Tetragonal La6Zn4AlSn from first principles

La6Zn4AlSn was built from La3Zn2Ga (P4/mmm) by replacing 50% of the Ga by Al in an ordered pattern, then replacing Ga by Sn.

Our DFT code relaxed the cell in r2SCAN, with our DFT code's soft PAW datasets, plane waves to 500 eV, Gaussian smearing of 0.1 eV. That geometry also served for the hybrid HSE06 (our DFT code). A copy was also relaxed with PBEsol (our DFT code) and the machine-learned potential SevenNet-l3i5.

Computing times, on virtual CPUs of a shared AMD EPYC server
Method | k-points | One run
r2SCAN (our DFT code) | 6×6×6 | 1.9 min on 1 CPU
r2SCAN (VASP) | 6×6×6 | not given
PBEsol (our DFT code) | 6×6×6 | 69 s on 1 CPU
r2SCAN+SOC (our DFT code) | 6×6×6 | 86 s on 4 CPUs
OFR2 (VASP) | 6×6×6 | not given
HSE06 (our DFT code) | 6×6×6 | 1.8 min on 12 CPUs
HISS (our DFT code) | 6×6×6 | 1.8 min on 12 CPUs
SevenNet-l3i5 | n/a | under 1 s on 1 CPU
One run is the wall time to compute the 12-atom cell from scratch, at fixed geometry with those k-points, plus any analysis of its bands, orbitals and charges, which differs between methods.

HSE06 tends to make a metal's bands too wide and its moments too large, so a GGA is often nearer to measurement. The density of states is a broadened average over interpolated bands, and can be 20% or more from the value at the Fermi level itself.

data_La6Zn4AlSn
_symmetry_space_group_name_H-M 'I4/mmm'
_symmetry_Int_Tables_number 139
_cell_length_a 5.279
_cell_length_b 5.279
_cell_length_c 23.632
_cell_angle_alpha 90
_cell_angle_beta 90
_cell_angle_gamma 90
loop_
_atom_site_label
_atom_site_fract_x
_atom_site_fract_y
_atom_site_fract_z
Zn1 0 0 0.3276
Zn2 0 0 0.1738
Al1 0 0 0.5
Sn1 0 0 0
La1 0 0.5 0.25
La2 0 0.5 0.0889

Formation energy (eV/atom): r2SCAN gives −0.418, PBEsol gives −0.366, SevenNet-l3i5 gives −0.411
Volume per atom (Å³): r2SCAN gives 27.44, PBEsol gives 26.02, SevenNet-l3i5 gives 27.61
Bulk modulus (GPa): SevenNet-l3i5 gives 46
Density of states within 0.4 eV of E_F (states/eV per atom): r2SCAN gives 0.80, HSE06 gives 0.69, PBEsol gives 0.85

It has no band gap in r2SCAN. It has none in HSE06 or HISS either.

At 0 K, PBEsol finds no imaginary vibration at the zone centre.